Relaxed structures: Ta2TiPt2Se10

One point defect at a time was put into Ta2TiPt2Se10: Se vacancy (site 3 of 10); Pt vacancy (site 1 of 2); Se interstitial. The perfect cell has 30 atoms. Its lattice was held, and the atoms relaxed.

Ta2TiPt2Se10 (P1), relaxed in r2SCAN+D3(BJ):
30
Lattice="0 7.1681 0 2.2748 0 -8.3532 -10.9609 -1.792 -0.2217" pbc="T T T"
Ti 2.097 -0.002 -8.233
Ti 2.097 3.582 -8.233
Se -7.122 0 -7.845
Se -7.122 3.584 -7.845
Se -2.071 0 -7.675
Se -2.071 3.584 -7.675
Ta -0.419 1.791 -6.715
Ta -0.419 5.375 -6.715
Se 1.286 0 -5.87
Se 1.286 3.584 -5.87
Se -4.576 1.793 -5.811
Se -4.576 5.377 -5.811
Ta -2.743 0.002 -5.248
Ta -2.743 3.586 -5.248
Se -1.216 1.793 -4.222
Se -1.216 5.377 -4.222
Se -7.291 0 -4.068
Se -7.291 3.584 -4.068
Pt -5.655 1.792 -3.519
Pt -5.655 5.376 -3.519
Se -4.017 0 -2.909
Se -4.017 3.584 -2.909
Se -9.975 1.792 -2.427
Se -9.975 5.376 -2.427
Pt -8.357 0 -1.799
Pt -8.357 3.584 -1.799
Se -6.72 1.792 -1.251
Se -6.72 5.376 -1.251
Se -1.75 1.791 -0.783
Se -1.75 5.375 -0.783

Ta2TiPt2Se10 (P1), relaxed in rVV10:
30
Lattice="0 7.2913 0 2.3946 0 -8.3769 -11.1228 -1.8228 -0.1093" pbc="T T T"
Ti 2.169 -0.005 -8.209
Ti 2.169 3.64 -8.209
Se -7.162 -0.001 -7.726
Se -2.024 -0.001 -7.722
Se -7.162 3.644 -7.726
Se -2.024 3.645 -7.722
Ta -0.366 1.822 -6.707
Ta -0.366 5.467 -6.707
Se 1.368 0 -5.822
Se -4.575 1.824 -5.823
Se 1.368 3.646 -5.822
Se -4.575 5.47 -5.823
Ta -2.7 0.004 -5.258
Ta -2.7 3.649 -5.258
Se -1.177 1.825 -4.177
Se -1.177 5.471 -4.177
Se -7.377 0.001 -4.029
Se -7.377 3.646 -4.029
Pt -5.695 1.824 -3.486
Pt -5.695 5.469 -3.486
Se -4.013 0.001 -2.886
Se -4.013 3.646 -2.886
Se -10.127 1.823 -2.296
Se -10.127 5.469 -2.296
Pt -8.461 0 -1.694
Pt -8.461 3.646 -1.694
Se -6.779 1.823 -1.156
Se -6.779 5.469 -1.156
Se -1.783 1.82 -0.789
Se -1.783 5.466 -0.789

A neutral Se vacancy (site 3 of 10) in Ta2TiPt2Se10 (P1), 30-atom cell, relaxed in r2SCAN+D3(BJ):
29
Lattice="0 7.1681 0 2.2748 0 -8.3532 -10.9609 -1.792 -0.2217" pbc="T T T"
Ti 2.022 -0.005 -8.038
Se -7.08 -0.055 -7.802
Se -7.085 3.643 -7.823
Se -2.084 3.567 -7.782
Se -2.079 0.005 -7.608
Ta -0.45 1.896 -6.7
Ta -0.461 5.268 -6.716
Se 1.328 3.587 -6.01
Se 1.221 -0.008 -5.791
Se -4.616 1.816 -5.794
Se -4.601 5.339 -5.809
Ta -2.665 3.577 -5.293
Ta -2.895 -0.016 -5.226
Se -1.233 1.75 -4.233
Se -1.234 5.409 -4.236
Se -7.355 -0.011 -4.018
Se -7.328 3.609 -4.027
Pt -5.686 1.801 -3.486
Pt -5.674 5.382 -3.499
Se -4.036 0.006 -2.854
Se -4.01 3.59 -2.949
Se -9.941 1.804 -2.643
Pt -8.398 -0.009 -1.762
Pt -8.382 3.614 -1.775
Se -6.814 5.39 -1.253
Se -6.689 1.791 -1.225
Se -1.639 1.777 -0.756
Se -1.644 5.389 -0.758
Ti -10.78 1.774 -0.357

A neutral Se vacancy (site 3 of 10) in Ta2TiPt2Se10 (P1), 30-atom cell, relaxed in rVV10:
29
Lattice="0 7.2913 0 2.3946 0 -8.3769 -11.1228 -1.8228 -0.1093" pbc="T T T"
Ti 2.212 3.666 -8.28
Ti 2.172 0.008 -8.028
Se -2.035 3.627 -7.797
Se -7.146 3.676 -7.753
Se -7.147 -0.026 -7.75
Se -2.038 0.014 -7.708
Ta -0.394 1.894 -6.71
Ta -0.423 5.403 -6.724
Se 1.374 3.651 -5.872
Se 1.329 -0.006 -5.763
Se -4.589 1.831 -5.798
Se -4.58 5.452 -5.838
Ta -2.752 -0.028 -5.26
Ta -2.66 3.648 -5.281
Se -1.171 1.803 -4.189
Se -1.168 5.48 -4.18
Se -7.417 -0.016 -4.003
Se -7.409 3.664 -4.004
Pt -5.717 1.826 -3.457
Pt -5.697 5.468 -3.491
Se -4.014 0 -2.878
Se -4 3.648 -2.911
Se -10.093 1.82 -2.338
Pt -8.456 -0.042 -1.682
Pt -8.453 3.686 -1.686
Se -6.805 5.47 -1.169
Se -6.769 1.819 -1.148
Se -1.709 1.773 -0.778
Se -1.721 5.527 -0.786

A neutral Pt vacancy (site 1 of 2) in Ta2TiPt2Se10 (P1), 30-atom cell, relaxed in r2SCAN+D3(BJ):
29
Lattice="0 7.1681 0 2.2748 0 -8.3532 -10.9609 -1.792 -0.2217" pbc="T T T"
Ti -8.565 1.673 -8.566
Ti 2.111 7.035 -8.232
Se -6.99 3.631 -7.939
Se -7.078 -0.039 -7.701
Se -2.064 3.567 -7.601
Se -2.065 0.003 -7.449
Ta -0.319 5.328 -6.758
Ta -0.426 1.802 -6.729
Se -4.594 5.46 -5.975
Se 1.31 0.004 -5.878
Se 1.325 3.582 -5.947
Se -4.719 1.855 -5.841
Ta -2.933 3.825 -5.12
Ta -3.198 0.134 -4.905
Se -1.285 1.838 -4.333
Se -1.28 5.483 -4.276
Se -7.313 3.258 -4.228
Se -7.132 -0.366 -3.74
Pt -5.563 1.621 -3.461
Se -4.056 3.556 -2.919
Se -3.838 -0.028 -2.597
Se -10.009 1.892 -2.568
Se -10.033 -1.724 -2.459
Pt -8.334 3.657 -1.999
Pt -8.503 0.121 -1.711
Se -6.731 5.537 -1.703
Se -6.736 1.873 -1.271
Se -1.715 5.319 -0.777
Se -1.636 1.787 -0.748

A neutral Pt vacancy (site 1 of 2) in Ta2TiPt2Se10 (P1), 30-atom cell, relaxed in rVV10:
29
Lattice="0 7.2913 0 2.3946 0 -8.3769 -11.1228 -1.8228 -0.1093" pbc="T T T"
Ti -8.628 1.694 -8.458
Ti 2.195 7.177 -8.232
Se -7.042 3.701 -7.828
Se -7.126 -0.031 -7.56
Se -2.017 3.625 -7.642
Se -2.013 -0.002 -7.47
Ta -0.225 5.4 -6.763
Ta -0.382 1.841 -6.718
Se -4.581 5.534 -6.035
Se -4.738 1.884 -5.861
Se 1.428 3.64 -5.91
Se 1.404 -0.004 -5.845
Ta -2.898 3.882 -5.117
Ta -3.2 0.133 -4.92
Se -1.247 1.853 -4.293
Se -1.239 5.575 -4.254
Se -7.369 3.384 -4.17
Se -7.214 -0.377 -3.676
Pt -5.618 1.655 -3.427
Se -4.059 3.638 -2.895
Se -3.871 -0.064 -2.581
Se -10.152 1.928 -2.466
Se -10.18 -1.762 -2.344
Pt -8.429 3.722 -1.884
Pt -8.615 0.123 -1.59
Se -6.807 5.634 -1.531
Se -6.788 1.9 -1.166
Se -1.671 1.818 -0.76
Se -1.754 5.413 -0.787

A neutral Se interstitial in Ta2TiPt2Se10 (P1), 30-atom cell, relaxed in r2SCAN+D3(BJ):
31
Lattice="0 7.1681 0 2.2748 0 -8.3532 -10.9609 -1.792 -0.2217" pbc="T T T"
Ti 1.771 3.578 -8.282
Ti 1.87 0.015 -8.164
Se -7.032 0.416 -7.941
Se -7.027 3.172 -7.931
Se -2.132 -0.006 -7.624
Se -2.138 3.591 -7.627
Se -7.046 5.378 -6.947
Ta -0.494 1.795 -6.666
Ta -0.48 5.375 -6.67
Se 1.274 3.584 -5.882
Se 1.107 -0.002 -5.771
Se -4.487 1.79 -5.748
Se -4.407 5.372 -5.631
Ta -2.647 0.029 -5.161
Ta -2.629 3.551 -5.165
Se -7.237 -0.028 -4.063
Se -1.13 1.797 -4.115
Se -7.24 3.61 -4.061
Se -1.139 5.364 -4.144
Pt -5.599 1.792 -3.514
Pt -5.588 5.373 -3.438
Se -3.973 3.57 -2.852
Se -3.976 0.011 -2.849
Se -9.999 1.794 -2.438
Se -9.987 5.374 -2.279
Pt -8.336 0.025 -1.82
Pt -8.336 3.559 -1.816
Se -6.669 1.791 -1.289
Se -6.743 5.377 -1.199
Se -1.869 1.753 -0.808
Se -1.855 5.425 -0.806

A neutral Se interstitial in Ta2TiPt2Se10 (P1), 30-atom cell, relaxed in rVV10:
31
Lattice="0 7.2913 0 2.3946 0 -8.3769 -11.1228 -1.8228 -0.1093" pbc="T T T"
Ti 1.896 3.642 -8.262
Ti 1.918 0.01 -8.178
Se -7.027 0.432 -7.796
Se -7.02 3.213 -7.788
Se -2.073 -0.003 -7.687
Se -2.097 3.651 -7.694
Ta -0.431 1.841 -6.68
Se -7.23 5.468 -6.739
Ta -0.423 5.452 -6.683
Se -4.484 1.815 -5.753
Se 1.358 3.647 -5.837
Se 1.136 -0.001 -5.709
Se -4.417 5.472 -5.667
Ta -2.6 0.03 -5.187
Ta -2.597 3.612 -5.196
Se -1.101 1.84 -4.082
Se -1.118 5.447 -4.11
Se -7.328 -0.022 -4.003
Se -7.328 3.666 -4.002
Pt -5.634 1.822 -3.474
Pt -5.62 5.467 -3.405
Se -3.961 0.01 -2.837
Se -3.964 3.633 -2.84
Se -10.139 1.826 -2.318
Se -10.142 5.466 -2.15
Pt -8.439 0.02 -1.705
Pt -8.436 3.626 -1.703
Se -6.723 1.821 -1.191
Se -6.786 5.47 -1.106
Se -1.886 1.809 -0.824
Se -1.876 5.49 -0.824
